Computed properties of K2MnI5 (I4mm)

The starting structure is a calculated one from the Alexandria database (agm003471862).

Method
Structure relaxed by HSE06 in our DFT code. Relaxed separately: r2SCAN (our DFT code) and the machine-learned potential SevenNet-l3i5.

Computing times, on virtual CPUs of a shared AMD EPYC server
Method | k-points | One run
HSE06 (our DFT code) | 4×4×4 | 86 s on 6 CPUs
HSE06 (VASP) | 2×2×2 | not given
r2SCAN (our DFT code) | 4×4×4 | 1.8 min on 1 CPU
r2SCAN+rVV10 (our DFT code) | 4×4×4 | 74 s on 2 CPUs
TM (VASP) | 4×4×4 | not given
HISS (our DFT code) | 2×2×2 | 1.7 min on 1 CPU
SevenNet-l3i5 | n/a | under 1 s on 1 CPU
PBEsol+DMFT (w2dynamics) | 6×6×6 | not given
One run is the wall time to compute the 8-atom cell from scratch, at fixed geometry with those k-points, plus any analysis of its bands, orbitals and charges, which differs between methods. Semilocal runs correct the energies, forces and stresses of HSE06 (VASP) for a coarse k-mesh, and a single run's time leaves them out. DMFT's k-points and times are for primitive cells, which can have fewer atoms, and one run covers its bands and all the iterations of its loop.

Spin-orbit coupling is left out of the properties listed below, though the crystal holds I. The formation energy's elemental references include the I2 molecule and antiferromagnetic fcc Mn. Bulk K2MnI5 was computed with parallel spins. At its relaxed geometry under PBEsol, the lower of two antiparallel starts ends about 20 meV per magnetic atom higher, and no other order was tried.

Properties
Band gap (eV): HSE06 gives 0.54, r2SCAN gives 0.44
Formation energy (eV/atom): HSE06 gives −1.155, r2SCAN gives −1.264, SevenNet-l3i5 gives −1.038
Spin moment per atom (μB): HSE06 gives 0.50, r2SCAN gives 0.50
Volume per atom (Å³): HSE06 gives 44.50, r2SCAN gives 43.62, SevenNet-l3i5 gives 45.18
Highest TO phonon at Γ (cm⁻¹): SevenNet-l3i5 gives 176

In HSE06 the valence edge is mainly I p. PBEsol in our DFT code disagrees on the highest TO phonon at Γ, giving 221 cm⁻¹. Dynamical mean-field theory (PBEsol+DMFT in w2dynamics; U = 6.8 eV and J = 0.76 eV on Mn d; a static U of 3 eV on I p) describes the paramagnet at 600 K. Such results depend on U and J, and a gap is typically 0.6 eV off. The paramagnet is an insulator, whose states are 10% Mn d just below the gap and 23% just above. It has a gap of about 0.7 eV and unscreened d moments of up to 4.4 μB.

Stability
At 0 K, PBEsol in our DFT code finds almost no stiffness against one strain.

Structure
The crystal is tetragonal, I4mm (No. 107), with a = 8.542 Å, c = 9.756 Å. Its sites are K 4b (0, 1/2, 0.001); Mn 2a (0, 0, 0.795); I 2a (0, 0, 0.072), 8c (0.278, 0.278, 0.243). Mn has 5 I at 2.71 to 2.72 Å.